Relaxed structures: Cu2TlSe2

In Cu2TlSe2, every Tl atom was replaced by Al or K. Each began in the structure of Cu2TlSe2, and the atoms and the lattice relaxed within its symmetry.

Cu2TlSe2 (I4/mmm), relaxed in PW91 (GPAW):
{"group": "I4/mmm", "cell": {"a": 3.89, "c": 14.369}, "sites": [["Cu", "4d", 0, 0.5, 0.25], ["Se", "4e", 0, 0, 0.3572], ["Tl", "2a", 0, 0, 0]]}

Cu2TlSe2 (I4/mmm), relaxed in BLYP (SIESTA):
{"group": "I4/mmm", "cell": {"a": 4.084, "c": 14.816}, "sites": [["Cu", "4d", 0, 0.5, 0.25], ["Se", "4e", 0, 0, 0.3541], ["Tl", "2a", 0, 0, 0]]}

Cu2AlSe2 (I4/mmm), unstable to distortion according to a learned potential, relaxed in PW91 (GPAW):
{"group": "I4/mmm", "cell": {"a": 3.689, "c": 13.568}, "sites": [["Al", "2a", 0, 0, 0], ["Cu", "4d", 0, 0.5, 0.25], ["Se", "4e", 0, 0, 0.3759]]}

Cu2AlSe2 (I4/mmm), unstable to distortion according to a learned potential, relaxed in BLYP (SIESTA):
{"group": "I4/mmm", "cell": {"a": 3.943, "c": 14.22}, "sites": [["Al", "2a", 0, 0, 0], ["Cu", "4d", 0, 0.5, 0.25], ["Se", "4e", 0, 0, 0.3656]]}

Cu2KSe2 (I4/mmm), relaxed in BLYP (SIESTA) (doubtful: it relaxed to a cell whose proportions differ from the given one's by over 8%):
{"group": "I4/mmm", "cell": {"a": 4.178, "c": 13.733}, "sites": [["Cu", "4d", 0, 0.5, 0.25], ["K", "2a", 0, 0, 0], ["Se", "4e", 0, 0, 0.3575]]}

Cu2AlSe2 (I4/mmm), held on the lattice of Cu2TlSe2, relaxed in PBEsol (VASP):
{"group": "I4/mmm", "cell": {"a": 3.782, "c": 14.127}, "sites": [["Al", "2a", 0, 0, 0], ["Cu", "4d", 0, 0.5, 0.25], ["Se", "4e", 0, 0, 0.3638]]}

Cu2AlSe2 (I4/mmm), held on the lattice of Cu2TlSe2, relaxed in BLYP (SIESTA):
{"group": "I4/mmm", "cell": {"a": 4.084, "c": 14.826}, "sites": [["Al", "2a", 0, 0, 0], ["Cu", "4d", 0, 0.5, 0.25], ["Se", "4e", 0, 0, 0.3565]]}
